Relaxed structures: In2GaAlN4

One point defect at a time was put into In2GaAlN4: Ga-on-Al antisite; Ga vacancy; Ga interstitial. The perfect cell has 32 atoms. Its lattice was held, and the atoms relaxed.

In2GaAlN4 (Pm), relaxed in PBE (VASP):
{"group": "Pm", "cell": {"a": 5.529, "b": 3.367, "c": 5.833, "beta": 90.04}, "sites": [["Al", "1a", 0.5045, 0, 0.6663], ["Ga", "1b", 0.5045, 0.5, 0.1667], ["In", "1a", 0.0028, 0, 0.9975], ["In", "1b", 0.0033, 0.5, 0.5026], ["N", "1a", 0.3998, 0, 0.9912], ["N", "1a", 0.8441, 0, 0.6657], ["N", "1b", 0.4021, 0.5, 0.5091], ["N", "1b", 0.8557, 0.5, 0.1676]]}

A neutral Ga-on-Al antisite in In2GaAlN4 (Pm), 32-atom cell, relaxed in PBE (VASP):
32
Lattice="-5.5269 0 -5.8311 5.5311 0 -5.835 -5.529 -6.7344 0.002" pbc="T T T"
N -0.797 -1.684 -10.692
In -5.518 -5.047 -8.734
N -3.323 -5 -8.729
N -3.296 -1.682 -8.69
In 0.011 -1.687 -8.736
N -6.391 -3.364 -7.778
Al -2.737 -3.359 -7.778
N -0.862 -3.371 -7.78
Al -2.736 0 -7.776
N -0.856 0 -7.782
Ga 2.792 0 -7.781
N -3.317 -3.373 -5.888
N 2.212 -3.361 -5.89
N -3.308 0 -5.88
In -5.51 -3.366 -5.848
In 0.019 -3.369 -5.849
In -5.5 0 -5.833
In 0.004 0 -5.84
N 2.192 0 -5.827
N -0.799 -5.05 -4.859
Ga -8.268 -5.041 -4.866
N -6.328 -5.045 -4.852
Ga -2.738 -5.047 -4.851
Ga -2.739 -1.693 -4.868
N -0.799 -1.689 -4.854
Ga 2.791 -1.688 -4.853
N -3.298 -5.052 -2.857
In -5.499 -5.04 -2.906
N -3.325 -1.735 -2.896
In 0.03 -1.694 -2.908
N -0.804 0 -1.95
Al -2.739 -3.376 -1.945

A neutral Ga vacancy in In2GaAlN4 (Pm), 32-atom cell, spin-polarized, relaxed in PBE (VASP):
31
Lattice="-5.5269 0 -5.8311 5.5311 0 -5.835 -5.529 -6.7344 0.002" pbc="T T T"
N -0.796 -1.674 -10.684
In -5.487 -5.051 -8.732
N -3.3 -1.714 -8.732
In 0.035 -1.698 -8.743
N -3.394 -5.051 -8.286
N -6.388 -3.359 -7.815
N -0.865 -3.352 -7.764
Al -2.729 -0.027 -7.845
N -0.859 -0.008 -7.817
Al -2.734 -3.336 -7.716
Al 2.795 -0.032 -7.718
N 2.13 -3.053 -6.084
N -3.399 -0.314 -6.082
In -5.532 -3.334 -5.877
In -0.003 -0.033 -5.879
In -11.019 -6.729 -5.832
N -3.318 -6.732 -5.838
N -3.318 -3.37 -5.838
In 0.039 -3.373 -5.836
N -6.098 -5.051 -4.859
N -0.787 -5.051 -4.851
Ga -2.729 -1.691 -4.856
N -0.798 -1.693 -4.851
Ga 2.8 -1.677 -4.858
Ga -2.762 -5.051 -4.849
In -5.54 -5.051 -2.86
N -3.304 -5.051 -2.861
N -3.302 -1.653 -2.899
In 0.032 -1.669 -2.91
Al -2.731 -3.34 -2.012
N -0.867 -0.015 -1.931

A neutral Ga interstitial in In2GaAlN4 (Pm), 32-atom cell, relaxed in PBE (VASP):
33
Lattice="-5.5269 0 -5.8311 5.5311 0 -5.835 -5.529 -6.7344 0.002" pbc="T T T"
N -0.757 -1.663 -10.671
In -5.564 -5.051 -8.783
N -3.323 -5.051 -8.695
In 0.03 -1.664 -8.724
N -3.308 -1.542 -8.682
Al -2.784 -3.244 -7.899
Al 2.745 -0.123 -7.901
N -6.398 -6.72 -7.755
N -6.398 -3.382 -7.755
N -0.926 -3.285 -7.746
Al -2.712 -0.086 -7.472
N -3.332 -3.256 -6.092
N 2.197 -0.111 -6.094
In 0.131 -3.307 -5.876
In -5.398 -0.061 -5.874
In -5.494 -6.72 -5.812
Ga -2.498 -5.051 -5.754
In -5.493 -3.383 -5.811
N 2.272 -3.238 -5.655
N -3.257 -0.129 -5.654
N -0.685 -5.051 -5.016
Ga -8.302 -5.051 -4.821
N -6.355 -5.051 -4.839
Ga -2.685 -1.804 -4.802
N -0.759 -1.705 -4.838
Ga 2.843 -1.562 -4.803
Ga -3.303 -5.049 -3.656
In 0.028 -1.704 -2.892
In -5.812 -5.051 -2.79
N -3.31 -1.825 -2.849
N -3.551 -5.05 -1.872
N -0.928 -0.083 -1.913
Al -2.714 -3.28 -1.639
